Tetragonal Sc4ZrC4 from first principles

Sc4ZrC4 was derived from Sc4ZrN4 (I4/m) by replacing N by C.

We optimised the atoms and lattice with plane-wave r2SCAN in our DFT code, keeping the symmetry. For comparison we relaxed it with PBEsol (our DFT code).

Computing times, on virtual CPUs of a shared AMD EPYC server
Method | k-points | One run
r2SCAN (our DFT code) | 8×8×8 | 65 s on 1 CPU
PBEsol (our DFT code) | 8×8×8 | 38 s on 1 CPU
OFR2 (VASP) | 8×8×8 | not given
LAK (VASP) | 8×8×8 | not given
HSE06 (our DFT code) | 8×8×8 | 59 s on 8 CPUs
One run is the wall time to compute the 9-atom cell from scratch, at fixed geometry with those k-points, plus any analysis of its bands, orbitals and charges, which differs between methods.

The formation energy's elemental references include diamond-cubic C. The resistivity is only the part that phonons cause in a perfect, ordered crystal, by the Boltzmann equation with harmonic phonons and no thermal expansion. In tests, half of 74 compounds measured 1.1 to 2 times r2SCAN's value, or 1.2 to 2.1 times PBEsol's, in part from their defects. A quarter measured more, carbides often several times as much, and a few about a third less than was computed. With a mean free path under about 3 nm a real metal's resistivity begins to saturate. That is left out, and may be why PBEsol puts titanium's and vanadium's about 25% high. The mean over directions is the inverse of the mean conductivity, and is near a polycrystal's value.

data_Sc4ZrC4
_symmetry_space_group_name_H-M 'I4/m'
_symmetry_Int_Tables_number 87
_cell_length_a 7.49
_cell_length_b 7.49
_cell_length_c 4.649
_cell_angle_alpha 90
_cell_angle_beta 90
_cell_angle_gamma 90
loop_
_atom_site_label
_atom_site_fract_x
_atom_site_fract_y
_atom_site_fract_z
C1 0.2876 0.0987 0
Sc1 0.1834 0.3883 0
Zr1 0 0 0

Method | Formation energy (eV/atom) | Volume per atom (Å³) | Resistivity from phonons at 300 K (mean over directions), in μΩ cm | Bulk modulus (GPa)
r2SCAN | −0.608 | 14.49 | n/a | n/a
PBEsol | −0.470 | 14.00 | 61.0 | 134

It has no band gap in r2SCAN, and the states at the Fermi level are mainly C p and Sc d. It has none in HSE06 either.

At 0 K, r2SCAN finds an imaginary vibration in a supercell of 576 atoms, which may only come from too few k-points, though PBEsol finds no imaginary vibration in a supercell of 576 atoms.